Relaxed structures: YLuGe2O7

In YLuGe2O7, every Ge atom was replaced by Si or Ti. Each began in the structure of YLuGe2O7, and the atoms and the lattice relaxed within its symmetry.

YLuSi2O7 (C2), relaxed in r2SCAN (VASP):
{"group": "C2", "cell": {"a": 6.829, "b": 8.915, "c": 4.733, "beta": 101.87}, "sites": [["Lu", "2a", 0, 0.6905, 0], ["O", "2b", 0, 0.0122, 0.5], ["O", "4c", 0.1183, 0.4988, 0.285], ["O", "4c", 0.2297, 0.8485, 0.2236], ["O", "4c", 0.2418, 0.1488, 0.2193], ["Si", "4c", 0.2187, 0.0005, 0.4125], ["Y", "2a", 0, 0.304, 0]]}

YLuTi2O7 (C2), relaxed in PBEsol (GPAW):
{"group": "C2", "cell": {"a": 6.625, "b": 9.271, "c": 5.218, "beta": 100.79}, "sites": [["Lu", "2a", 0, 0.6876, 0], ["O", "2b", 0, 0.0053, 0.5], ["O", "4c", 0.0722, 0.5, 0.2758], ["O", "4c", 0.2276, 0.8342, 0.2072], ["O", "4c", 0.2355, 0.1645, 0.2047], ["Ti", "4c", 0.2494, 0, 0.3999], ["Y", "2a", 0, 0.3099, 0]]}

YLuSi2O7 (C2), held on the lattice of YLuGe2O7, relaxed in r2SCAN (VASP):
{"group": "C2", "cell": {"a": 6.948, "b": 9.071, "c": 4.948, "beta": 102.12}, "sites": [["Lu", "2a", 0, 0.6878, 0], ["O", "2b", 0, 0.009, 0.5], ["O", "4c", 0.1222, 0.4997, 0.2925], ["O", "4c", 0.2267, 0.851, 0.2217], ["O", "4c", 0.2372, 0.1463, 0.217], ["Si", "4c", 0.2157, 0.0004, 0.4106], ["Y", "2a", 0, 0.3082, 0]]}

YLuSi2O7 (C2), held on the lattice of YLuGe2O7, relaxed in PBEsol (GPAW):
{"group": "C2", "cell": {"a": 6.913, "b": 9.057, "c": 4.963, "beta": 102.07}, "sites": [["Lu", "2a", 0, 0.6881, 0], ["O", "2b", 0, 0.0089, 0.5], ["O", "4c", 0.118, 0.4994, 0.2906], ["O", "4c", 0.2284, 0.8493, 0.2186], ["O", "4c", 0.238, 0.1482, 0.2144], ["Si", "4c", 0.2185, 0.0003, 0.4094], ["Y", "2a", 0, 0.3085, 0]]}
